Relaxed structures: In8NAs7

Shear strain was applied to In8NAs7 between [1-100] and [0001]. The strain is the decrease of the right angle between them, in hundredths of a radian. Indices refer to the conventional cell of the ordered crystal (R3). Only the atoms relaxed in the strained cells.

In8NAs7 (R3), relaxed in optPBE-vdW (VASP):
{"group": "R3", "cell": {"a": 10.474, "c": 12.914}, "sites": [["As", "3a", 0, 0, 0.8628], ["As", "9b", 0.0037, 0.7408, 0.6268], ["As", "9b", 0.0937, 0.3957, 0.0395], ["In", "3a", 0, 0, 0.334], ["In", "3a", 0, 0, 0.6546], ["In", "9b", 0.0326, 0.8068, 0.1198], ["In", "9b", 0.1154, 0.3858, 0.5433], ["N", "3a", 0, 0, 0.16]]}

In8NAs7 (R3), +1.5% shear strain between [1-100] and [0001], relaxed in r2SCAN (VASP):
16
Lattice="3.0077 4.2473 -5.1545 -5.9202 4.1804 0 3.0077 4.2473 5.1545" pbc="T T T"
In 1.283 5.758 -3.828
As -0.022 7.925 -2.676
In -2.398 6.875 -2.581
As 2.156 4.766 -1.558
As -2.394 4.719 -1.067
In 3.511 6.912 -0.837
N 0.015 2.021 -0.003
In 0.021 4.234 -0.004
In 0.068 8.294 0.008
As 0.081 10.928 0.002
In -3.881 5.721 0.849
As 2.429 7.952 1.283
As -2.223 7.906 1.395
As 0.341 4.739 2.619
In 2.739 5.767 2.977
In -0.962 6.881 3.421

In8NAs7 (R3), +1.5% shear strain between [1-100] and [0001], relaxed in PBEsol (VASP):
16
Lattice="2.9861 4.2211 -5.1175 -5.8777 4.1547 0 2.9861 4.2211 5.1175" pbc="T T T"
In 1.286 5.71 -3.811
As 0.05 7.902 -2.666
In -2.329 6.829 -2.559
As 2.151 4.714 -1.533
As -2.375 4.666 -1.078
In 3.456 6.866 -0.789
N 0.015 2.002 -0.003
In 0.018 4.211 -0.004
In 0.068 8.248 0.009
As 0.078 10.896 0.003
In -3.866 5.675 0.838
As -2.253 7.883 1.328
As 2.387 7.93 1.342
As 0.325 4.687 2.604
In 2.724 5.721 2.97
In -0.979 6.833 3.352

In8NAs7 (R3), +1.5% shear strain between [1-100] and [0001], relaxed in optPBE-vdW (VASP):
16
Lattice="3.0556 4.3275 -5.2367 -6.0146 4.2593 0 3.0556 4.3275 5.2367" pbc="T T T"
In 1.324 5.861 -3.887
As 0.018 8.091 -2.728
In -2.397 7.002 -2.623
As 2.204 4.84 -1.573
As -2.431 4.792 -1.103
In 3.547 7.041 -0.817
N 0.016 2.066 -0.003
In 0.02 4.313 -0.003
In 0.067 8.454 0.009
As 0.08 11.142 0.003
In -3.95 5.822 0.845
As 2.455 8.12 1.343
As -2.289 8.073 1.387
As 0.334 4.814 2.668
In 2.774 5.874 3.038
In -1 7.007 3.443

In8NAs7 (R3), +3% shear strain between [1-100] and [0001], relaxed in r2SCAN (VASP):
16
Lattice="3.0394 4.2696 -5.1545 -5.8885 4.1358 0 3.0394 4.2696 5.1545" pbc="T T T"
In 1.333 5.767 -3.832
As 0.031 7.923 -2.67
In -2.343 6.86 -2.58
As 2.186 4.79 -1.549
As -2.368 4.697 -1.078
In 3.558 6.934 -0.841
N 0.029 2.021 -0.005
In 0.041 4.234 -0.007
In 0.135 8.295 0.016
As 0.161 10.93 0.004
In -3.834 5.692 0.852
As 2.499 7.975 1.29
As -2.161 7.885 1.385
As 0.388 4.737 2.614
In 2.782 5.787 2.974
In -0.914 6.873 3.426

In8NAs7 (R3), +3% shear strain between [1-100] and [0001], relaxed in PBEsol (VASP):
16
Lattice="3.0176 4.2433 -5.1175 -5.8462 4.1103 0 3.0176 4.2433 5.1175" pbc="T T T"
In 1.338 5.717 -3.815
As 0.103 7.898 -2.66
In -2.273 6.815 -2.558
As 2.181 4.737 -1.523
As -2.351 4.644 -1.091
In 3.501 6.889 -0.795
N 0.031 2.003 -0.006
In 0.036 4.212 -0.007
In 0.135 8.249 0.017
As 0.156 10.898 0.006
In -3.818 5.649 0.842
As -2.191 7.862 1.318
As 2.457 7.955 1.348
As 0.374 4.685 2.598
In 2.768 5.741 2.968
In -0.934 6.823 3.358

In8NAs7 (R3), +3% shear strain between [1-100] and [0001], relaxed in optPBE-vdW (VASP):
16
Lattice="3.0879 4.3502 -5.2367 -5.9824 4.2139 0 3.0879 4.3502 5.2367" pbc="T T T"
In 1.376 5.871 -3.891
As 0.071 8.088 -2.721
In -2.341 6.988 -2.621
As 2.235 4.865 -1.562
As -2.405 4.769 -1.116
In 3.594 7.066 -0.821
N 0.031 2.066 -0.006
In 0.039 4.314 -0.006
In 0.135 8.454 0.019
As 0.161 11.143 0.006
In -3.902 5.791 0.848
As 2.527 8.145 1.35
As -2.226 8.051 1.377
As 0.384 4.812 2.663
In 2.82 5.895 3.035
In -0.953 6.996 3.448

In8NAs7 (R3), +4.5% shear strain between [1-100] and [0001], relaxed in r2SCAN (VASP):
16
Lattice="3.0711 4.2919 -5.1545 -5.8568 4.0912 0 3.0711 4.2919 5.1545" pbc="T T T"
In 1.384 5.776 -3.836
As 0.084 7.921 -2.665
In -2.287 6.847 -2.579
As 2.215 4.815 -1.538
As -2.343 4.675 -1.09
In 3.606 6.957 -0.844
N 0.044 2.021 -0.007
In 0.061 4.234 -0.009
In 0.204 8.293 0.024
As 0.242 10.929 0.006
In -3.788 5.664 0.855
As 2.568 7.998 1.296
As -2.099 7.865 1.374
As 0.434 4.735 2.61
In 2.825 5.806 2.972
In -0.867 6.865 3.43

In8NAs7 (R3), +4.5% shear strain between [1-100] and [0001], relaxed in PBEsol (VASP):
16
Lattice="3.0491 4.2655 -5.1175 -5.8147 4.066 0 3.0491 4.2655 5.1175" pbc="T T T"
In 1.389 5.722 -3.821
As 0.155 7.894 -2.655
In -2.218 6.801 -2.557
As 2.208 4.761 -1.511
As -2.326 4.622 -1.103
In 3.547 6.911 -0.801
N 0.046 2.003 -0.007
In 0.055 4.212 -0.008
In 0.201 8.249 0.025
As 0.233 10.9 0.008
In -3.77 5.622 0.847
As -2.129 7.841 1.307
As 2.527 7.979 1.353
As 0.423 4.683 2.593
In 2.814 5.761 2.966
In -0.887 6.814 3.364

In8NAs7 (R3), +4.5% shear strain between [1-100] and [0001], relaxed in optPBE-vdW (VASP):
16
Lattice="3.1201 4.3729 -5.2367 -5.9502 4.1684 0 3.1201 4.3729 5.2367" pbc="T T T"
In 1.429 5.881 -3.895
As 0.125 8.086 -2.714
In -2.284 6.974 -2.619
As 2.264 4.89 -1.551
As -2.38 4.747 -1.13
In 3.642 7.09 -0.827
N 0.047 2.066 -0.009
In 0.057 4.314 -0.009
In 0.204 8.454 0.03
As 0.241 11.145 0.009
In -3.855 5.76 0.851
As -2.163 8.029 1.366
As 2.598 8.169 1.357
As 0.435 4.81 2.656
In 2.867 5.915 3.032
In -0.906 6.984 3.453
